Crystal record: MgZnY4O8 (F-43m)

MgZnY4O8 was derived from CaY2O4 (Fd-3m) by replacing Ca by Zn, then replacing 50% of the Zn by Mg in an ordered pattern.

Method
We optimised the atoms and lattice with plane-wave r2SCAN in our DFT code, keeping the symmetry. For comparison we relaxed it with the hybrid HSE06 (our DFT code), PBEsol (our DFT code) and the machine-learned potential MACE-MPA-0.

Computing times, on virtual CPUs of a shared AMD EPYC server
Method | k-points | One run
r2SCAN (our DFT code) | 5×5×5 | 31 s on 1 CPU
PBEsol (our DFT code) | 5×5×5 | 22 s on 1 CPU
r2SCAN+D3(BJ) (our DFT code) | 5×5×5 | 15 s on 1 CPU
DD-r2SCANH (VASP) | 3×3×3 | not given
HSE06 (our DFT code) | 3×3×3 | 72 s on 1 CPU
MACE-MPA-0 | n/a | under 1 s on 1 CPU
One run is the wall time to compute the 14-atom cell from scratch, at fixed geometry with those k-points, plus any analysis of its bands, orbitals and charges, which differs between methods. One run of DD-r2SCANH (VASP) leaves out the run for its permittivity. Semilocal runs correct the energies, forces and stresses of HSE06 (our DFT code) for a coarse k-mesh, and a single run's time leaves them out.

The HSE06 k-mesh is coarse, which can put its gap about 0.05 eV off.

Properties
Property | r2SCAN | HSE06 | PBEsol | MACE-MPA-0
Band gap (eV) | 3.74 | 4.80 | 3.09 | n/a
Formation energy (eV/atom) | −3.243 | −3.111 | −3.035 | −3.120
Volume per atom (Å³) | 14.26 | 14.24 | 14.09 | 14.67
Mean static permittivity | 14.3 | n/a | 15.5 | n/a
Bulk modulus (GPa) | n/a | 128 | 126 | 127
Harmonic-mean electron mass (m_e) | 0.444 | 0.424 | 0.414 | n/a

In r2SCAN the gap is direct; the valence edge is mainly O p. The hybrid DD-r2SCANH in the program VASP disagrees on the band gap, giving 6.12 eV.

Stability
At 0 K, r2SCAN finds no imaginary vibration at the zone centre.

Structure
data_MgZnY4O8
_symmetry_space_group_name_H-M 'F-43m'
_symmetry_Int_Tables_number 216
_cell_length_a 9.278
_cell_length_b 9.278
_cell_length_c 9.278
_cell_angle_alpha 90
_cell_angle_beta 90
_cell_angle_gamma 90
loop_
_atom_site_label
_atom_site_fract_x
_atom_site_fract_y
_atom_site_fract_z
O1 0.1192 0.1192 0.1192
O2 0.13 0.13 0.63
Mg1 0.25 0.25 0.25
Zn1 0 0 0.5
Y1 0.1247 0.1247 0.8753

Y has 6 O at 2.26 to 2.28 Å; Mg has 4 O at 2.10 Å; Zn has 4 O at 2.09 Å.